Relaxed structures: GeSe

Biaxial strain was applied to a sheet of GeSe in its plane. Positive strain is tensile. Only the atoms relaxed in the strained cells.

A sheet of GeSe, +0.75% biaxial strain in its plane, relaxed in PBE (GPAW):
4
Lattice="4.0085 0 0 0 4.2742 0 0 0 15.7788" pbc="T T F"
Se 1.002 2.076 6.591
Ge 3.006 3.839 6.679
Ge 1.002 1.702 9.1
Se 3.006 4.213 9.188
